Relaxed structures: W3Mo3Cr2N8

The amount of C in W3Mo3Cr2N8 was varied, by putting it in place of one N atom (site 8 of 8) in cells of 48 and 16 atoms. In each cell the atoms and the lattice relaxed.

W3Mo3Cr2N8 (P3m1), relaxed in r2SCAN:
{"group": "P3m1", "cell": {"a": 2.817, "c": 22.312}, "sites": [["Cr", "1a", 0, 0, 0.1284], ["Cr", "1a", 0, 0, 0.4957], ["Mo", "1a", 0, 0, 0.0082], ["Mo", "1a", 0, 0, 0.2487], ["Mo", "1a", 0, 0, 0.3776], ["N", "1b", "1/3", "2/3", 0.0718], ["N", "1b", "1/3", "2/3", 0.1841], ["N", "1b", "1/3", "2/3", 0.556], ["N", "1b", "1/3", "2/3", 0.6786], ["N", "1c", "2/3", "1/3", 0.3164], ["N", "1c", "2/3", "1/3", 0.4402], ["N", "1c", "2/3", "1/3", 0.8156], ["N", "1c", "2/3", "1/3", 0.9377], ["W", "1a", 0, 0, 0.6164], ["W", "1a", 0, 0, 0.7471], ["W", "1a", 0, 0, 0.8776]]}

W3Mo3Cr2N8 (P3m1), relaxed in r2SCAN+rVV10:
{"group": "P3m1", "cell": {"a": 2.811, "c": 22.279}, "sites": [["Cr", "1a", 0, 0, 0.1283], ["Cr", "1a", 0, 0, 0.4958], ["Mo", "1a", 0, 0, 0.0081], ["Mo", "1a", 0, 0, 0.2487], ["Mo", "1a", 0, 0, 0.3776], ["N", "1b", "1/3", "2/3", 0.0718], ["N", "1b", "1/3", "2/3", 0.184], ["N", "1b", "1/3", "2/3", 0.5559], ["N", "1b", "1/3", "2/3", 0.6787], ["N", "1c", "2/3", "1/3", 0.3163], ["N", "1c", "2/3", "1/3", 0.4403], ["N", "1c", "2/3", "1/3", 0.8155], ["N", "1c", "2/3", "1/3", 0.9379], ["W", "1a", 0, 0, 0.6164], ["W", "1a", 0, 0, 0.7471], ["W", "1a", 0, 0, 0.8776]]}

C substituting for N (site 8 of 8) in W3Mo3Cr2N8 (P3m1), 4.17% C, relaxed in r2SCAN:
{"group": "P31m", "cell": {"a": 4.884, "c": 22.297}, "sites": [["C", "1a", 0, 0, 0.555], ["Cr", "3c", 0, 0.3188, 0.4963], ["Cr", "3c", 0, 0.3335, 0.1284], ["Mo", "3c", 0, 0.3326, 0.3776], ["Mo", "3c", 0, 0.333, 0.2486], ["Mo", "3c", 0, 0.3331, 0.0082], ["N", "1a", 0, 0, 0.0717], ["N", "1a", 0, 0, 0.1838], ["N", "1a", 0, 0, 0.6786], ["N", "2b", "1/3", "2/3", 0.0718], ["N", "2b", "1/3", "2/3", 0.1839], ["N", "2b", "1/3", "2/3", 0.5557], ["N", "2b", "1/3", "2/3", 0.6792], ["N", "3c", 0, 0.6662, 0.4401], ["N", "3c", 0, 0.6663, 0.8157], ["N", "3c", 0, 0.6664, 0.3164], ["N", "3c", 0, 0.6667, 0.9378], ["W", "3c", 0, 0.3331, 0.6163], ["W", "3c", 0, 0.3333, 0.8776], ["W", "3c", 0, 0.3335, 0.7468]]}

C substituting for N (site 8 of 8) in W3Mo3Cr2N8 (P3m1), 4.17% C, relaxed in PBEsol:
{"group": "P31m", "cell": {"a": 4.86, "c": 22.152}, "sites": [["C", "1a", 0, 0, 0.5547], ["Cr", "3c", 0, 0.3225, 0.4964], ["Cr", "3c", 0, 0.3334, 0.1281], ["Mo", "3c", 0, 0.3328, 0.3774], ["Mo", "3c", 0, 0.3331, 0.008], ["Mo", "3c", 0, 0.3331, 0.2485], ["N", "1a", 0, 0, 0.0714], ["N", "1a", 0, 0, 0.184], ["N", "1a", 0, 0, 0.6794], ["N", "2b", "1/3", "2/3", 0.0715], ["N", "2b", "1/3", "2/3", 0.1841], ["N", "2b", "1/3", "2/3", 0.5554], ["N", "2b", "1/3", "2/3", 0.6801], ["N", "3c", 0, 0.6664, 0.8151], ["N", "3c", 0, 0.6665, 0.3157], ["N", "3c", 0, 0.6667, 0.9387], ["N", "3c", 0, 0.667, 0.4398], ["W", "3c", 0, 0.3333, 0.8778], ["W", "3c", 0, 0.3334, 0.6166], ["W", "3c", 0, 0.3335, 0.7472]]}

C substituting for N (site 8 of 8) in W3Mo3Cr2N8 (P3m1), 4.17% C, relaxed in r2SCAN+rVV10:
{"group": "P31m", "cell": {"a": 4.873, "c": 22.264}, "sites": [["C", "1a", 0, 0, 0.445], ["Cr", "3c", 0, 0.3196, 0.5036], ["Cr", "3c", 0, 0.3335, 0.8717], ["Mo", "3c", 0, 0.3326, 0.6223], ["Mo", "3c", 0, 0.333, 0.7514], ["Mo", "3c", 0, 0.3331, 0.9919], ["N", "1a", 0, 0, 0.3213], ["N", "1a", 0, 0, 0.8162], ["N", "1a", 0, 0, 0.9282], ["N", "2b", "1/3", "2/3", 0.3207], ["N", "2b", "1/3", "2/3", 0.4444], ["N", "2b", "1/3", "2/3", 0.8162], ["N", "2b", "1/3", "2/3", 0.9282], ["N", "3c", 0, 0.6661, 0.5598], ["N", "3c", 0, 0.6663, 0.1844], ["N", "3c", 0, 0.6664, 0.6837], ["N", "3c", 0, 0.6667, 0.0621], ["W", "3c", 0, 0.3332, 0.3837], ["W", "3c", 0, 0.3333, 0.1224], ["W", "3c", 0, 0.3335, 0.2531]]}

C substituting for N (site 8 of 8) in W3Mo3Cr2N8 (P3m1), 4.17% C, relaxed in HSE06:
{"group": "P31m", "cell": {"a": 4.855, "c": 22.19}, "sites": [["C", "1a", 0, 0, 0.5557], ["Cr", "3c", 0, 0.6604, 0.1281], ["Cr", "3c", 0, 0.6746, 0.4962], ["Mo", "3c", 0, 0.6666, 0.3766], ["Mo", "3c", 0, 0.6678, 0.0086], ["Mo", "3c", 0, 0.6679, 0.2479], ["N", "1a", 0, 0, 0.0724], ["N", "1a", 0, 0, 0.1831], ["N", "1a", 0, 0, 0.6791], ["N", "2b", "1/3", "2/3", 0.072], ["N", "2b", "1/3", "2/3", 0.1835], ["N", "2b", "1/3", "2/3", 0.5574], ["N", "2b", "1/3", "2/3", 0.6801], ["N", "3c", 0, 0.3332, 0.4373], ["N", "3c", 0, 0.3335, 0.9384], ["N", "3c", 0, 0.3336, 0.8166], ["N", "3c", 0, 0.3337, 0.3157], ["W", "3c", 0, 0.6663, 0.617], ["W", "3c", 0, 0.6665, 0.7473], ["W", "3c", 0, 0.6666, 0.8782]]}

C substituting for N (site 8 of 8) in W3Mo3Cr2N8 (P3m1), 12.5% C, relaxed in r2SCAN:
16
Lattice="2.8201 0 0 -1.4101 2.4423 0 0 0 22.3285" pbc="T T T"
Mo 0 0 0.187
N 0 1.628 1.603
Cr 0 0 2.865
N 0 1.628 4.107
Mo 0 0 5.552
N 1.41 0.814 7.055
Mo 0 0 8.424
N 1.41 0.814 9.794
Cr 0 0 11.097
C 0 1.628 12.376
W 0 0 13.759
N 0 1.628 15.189
W 0 0 16.673
N 1.41 0.814 18.233
W 0 0 19.603
N 1.41 0.814 20.947

C substituting for N (site 8 of 8) in W3Mo3Cr2N8 (P3m1), 12.5% C, relaxed in PBEsol:
16
Lattice="2.8069 0 0 -1.4034 2.4308 0 0 0 22.1837" pbc="T T T"
Mo 0 0 0.181
N 0 1.621 1.586
Cr 0 0 2.842
N 0 1.621 4.081
Mo 0 0 5.513
N 1.403 0.81 6.994
Mo 0 0 8.363
N 1.403 0.81 9.726
Cr 0 0 11.023
C 0 1.621 12.291
W 0 0 13.68
N 0 1.621 15.104
W 0 0 16.576
N 1.403 0.81 18.103
W 0 0 19.482
N 1.403 0.81 20.833

C substituting for N (site 8 of 8) in W3Mo3Cr2N8 (P3m1), 12.5% C, relaxed in r2SCAN+rVV10:
16
Lattice="2.814 0 0 -1.407 2.437 0 0 0 22.2969" pbc="T T T"
Mo 0 0 0.184
N 0 1.625 1.6
Cr 0 0 2.862
N 0 1.625 4.099
Mo 0 0 5.545
N 1.407 0.812 7.043
Mo 0 0 8.413
N 1.407 0.812 9.782
Cr 0 0 11.082
C 0 1.625 12.358
W 0 0 13.741
N 0 1.625 15.168
W 0 0 16.651
N 1.407 0.812 18.204
W 0 0 19.576
N 1.407 0.812 20.919

C substituting for N (site 8 of 8) in W3Mo3Cr2N8 (P3m1), 12.5% C, relaxed in HSE06:
16
Lattice="2.8016 0 0 -1.4008 2.4262 0 0 0 22.2157" pbc="T T T"
Mo 0 0 0.193
N 0 1.617 1.607
Cr 0 0 2.849
N 0 1.617 4.071
Mo 0 0 5.511
N 1.401 0.809 7.012
Mo 0 0 8.366
N 1.401 0.809 9.713
Cr 0 0 11.028
C 0 1.617 12.332
W 0 0 13.698
N 0 1.617 15.129
W 0 0 16.592
N 1.401 0.809 18.155
W 0 0 19.513
N 1.401 0.809 20.851
